Relaxed structures: MgZnSi2O6

Shear strain was applied to MgZnSi2O6 between [100] and [010]. The strain is the decrease of the right angle between them, in hundredths of a radian. Indices refer to the conventional cell of the ordered crystal (C2/c). Only the atoms relaxed in the strained cells.

MgZnSi2O6 (C2/c), +0.75% shear strain between [100] and [010], relaxed in PBEsol (Quantum ESPRESSO):
{"group": "P-1", "cell": {"a": 5.295, "b": 6.625, "c": 6.675, "alpha": 86.58, "beta": 75.07, "gamma": 75.17}, "sites": [["Mg", "2i", 0.2502, 0.1002, 0.899], ["O", "2i", 0.0272, 0.6118, 0.6696], ["O", "2i", 0.1252, 0.1379, 0.6229], ["O", "2i", 0.1496, 0.795, 0.9589], ["O", "2i", 0.35, 0.0409, 0.2052], ["O", "2i", 0.3746, 0.3766, 0.8621], ["O", "2i", 0.473, 0.3303, 0.3878], ["Si", "2i", 0.2295, 0.2186, 0.3891], ["Si", "2i", 0.2698, 0.6112, 0.781], ["Zn", "2i", 0.2495, 0.7619, 0.2367]]}

MgZnSi2O6 (C2/c), +1.5% shear strain between [100] and [010], relaxed in PBEsol (Quantum ESPRESSO):
{"group": "P-1", "cell": {"a": 5.295, "b": 6.6, "c": 6.699, "alpha": 86.58, "beta": 75.02, "gamma": 75.22}, "sites": [["Mg", "2i", 0.2504, 0.0998, 0.8986], ["O", "2i", 0.0273, 0.6115, 0.6695], ["O", "2i", 0.125, 0.1379, 0.6227], ["O", "2i", 0.1493, 0.7951, 0.9588], ["O", "2i", 0.3498, 0.0408, 0.2054], ["O", "2i", 0.3745, 0.3764, 0.8621], ["O", "2i", 0.4732, 0.3302, 0.3876], ["Si", "2i", 0.2292, 0.2183, 0.3893], ["Si", "2i", 0.2695, 0.6114, 0.7808], ["Zn", "2i", 0.2491, 0.7612, 0.236]]}

MgZnSi2O6 (C2/c), +2.25% shear strain between [100] and [010], relaxed in PBEsol (Quantum ESPRESSO):
{"group": "P-1", "cell": {"a": 5.296, "b": 6.575, "c": 6.724, "alpha": 86.58, "beta": 74.97, "gamma": 75.27}, "sites": [["Mg", "2i", 0.2505, 0.0994, 0.8982], ["O", "2i", 0.0273, 0.6113, 0.6695], ["O", "2i", 0.1249, 0.1379, 0.6224], ["O", "2i", 0.1491, 0.7952, 0.9587], ["O", "2i", 0.3496, 0.0407, 0.2055], ["O", "2i", 0.3745, 0.3762, 0.8621], ["O", "2i", 0.4733, 0.3301, 0.3874], ["Si", "2i", 0.2288, 0.2181, 0.3894], ["Si", "2i", 0.2691, 0.6116, 0.7805], ["Zn", "2i", 0.2486, 0.7604, 0.2353]]}
